Relaxed structures: WF5

Biaxial strain was applied to WF5 in the (001) plane. Positive strain is tensile. The atoms and the rest of the lattice relaxed, so that the only stress is the imposed one.

WF5 (C2/c), relaxed in optB88-vdW (SIESTA):
{"group": "C2/c", "cell": {"a": 9.344, "b": 4.751, "c": 7.521, "beta": 114.22}, "sites": [["F", "4e", 0, 0.1522, 0.75], ["F", "8f", 0.0947, 0.325, 0.453], ["F", "8f", 0.1989, 0.1566, 0.1443], ["W", "4a", 0, 0, 0]]}

WF5 (C2/c), -1.2% biaxial strain in the (001) plane, relaxed in r2SCAN+rVV10 (our DFT code):
{"group": "C2/c", "cell": {"a": 9.244, "b": 4.866, "c": 7.537, "beta": 114.2}, "sites": [["F", "4e", 0, 0.1252, 0.75], ["F", "8f", 0.0931, 0.3202, 0.4622], ["F", "8f", 0.1988, 0.1536, 0.1379], ["W", "4a", 0, 0, 0]]}

WF5 (C2/c), -1.2% biaxial strain in the (001) plane, relaxed in rVV10 (our DFT code):
{"group": "C2/c", "cell": {"a": 9.355, "b": 4.999, "c": 7.681, "beta": 114.3}, "sites": [["F", "4e", 0, 0.1199, 0.75], ["F", "8f", 0.0934, 0.3187, 0.4665], ["F", "8f", 0.1998, 0.1517, 0.1362], ["W", "4a", 0, 0, 0]]}

WF5 (C2/c), +1.2% biaxial strain in the (001) plane, relaxed in r2SCAN+rVV10 (our DFT code):
{"group": "C2/c", "cell": {"a": 9.464, "b": 4.984, "c": 7.552, "beta": 114.94}, "sites": [["F", "4e", 0, 0.1198, 0.75], ["F", "8f", 0.0908, 0.3145, 0.4654], ["F", "8f", 0.1959, 0.1509, 0.1367], ["W", "4a", 0, 0, 0]]}

WF5 (C2/c), +1.2% biaxial strain in the (001) plane, relaxed in rVV10 (our DFT code):
{"group": "C2/c", "cell": {"a": 9.578, "b": 5.12, "c": 7.7, "beta": 115.09}, "sites": [["F", "4e", 0, 0.1139, 0.75], ["F", "8f", 0.091, 0.3132, 0.4701], ["F", "8f", 0.1969, 0.1489, 0.1349], ["W", "4a", 0, 0, 0]]}

WF5 (C2/c), +2.4% biaxial strain in the (001) plane, relaxed in r2SCAN+rVV10 (our DFT code):
{"group": "C2/c", "cell": {"a": 9.576, "b": 5.043, "c": 7.56, "beta": 115.28}, "sites": [["F", "4e", 0, 0.117, 0.75], ["F", "8f", 0.0896, 0.3118, 0.467], ["F", "8f", 0.1944, 0.1493, 0.1364], ["W", "4a", 0, 0, 0]]}

WF5 (C2/c), +2.4% biaxial strain in the (001) plane, relaxed in rVV10 (our DFT code):
{"group": "C2/c", "cell": {"a": 9.691, "b": 5.181, "c": 7.709, "beta": 115.41}, "sites": [["F", "4e", 0, 0.1111, 0.75], ["F", "8f", 0.0898, 0.3105, 0.4717], ["F", "8f", 0.1954, 0.1473, 0.1345], ["W", "4a", 0, 0, 0]]}

WF5 (C2/c), +2.4% biaxial strain in the (001) plane, relaxed in optB88-vdW (SIESTA):
{"group": "C2/c", "cell": {"a": 9.563, "b": 4.864, "c": 7.518, "beta": 115.25}, "sites": [["F", "4e", 0, 0.1492, 0.75], ["F", "8f", 0.0923, 0.3191, 0.4549], ["F", "8f", 0.197, 0.1532, 0.1439], ["W", "4a", 0, 0, 0]]}

WF5 (C2/c), +2.4% biaxial strain in the (001) plane, other dimensions held, relaxed in r2SCAN+rVV10 (our DFT code):
{"group": "C2/c", "cell": {"a": 9.58, "b": 5.043, "c": 7.576, "beta": 115.12}, "sites": [["F", "4e", 0, 0.1153, 0.75], ["F", "8f", 0.0899, 0.3121, 0.4681], ["F", "8f", 0.1939, 0.1498, 0.1354], ["W", "4a", 0, 0, 0]]}

WF5 (C2/c), +2.4% biaxial strain in the (001) plane, other dimensions held, relaxed in rVV10 (our DFT code):
{"group": "C2/c", "cell": {"a": 9.695, "b": 5.181, "c": 7.723, "beta": 115.24}, "sites": [["F", "4e", 0, 0.1094, 0.75], ["F", "8f", 0.0902, 0.3108, 0.4729], ["F", "8f", 0.1948, 0.148, 0.1335], ["W", "4a", 0, 0, 0]]}
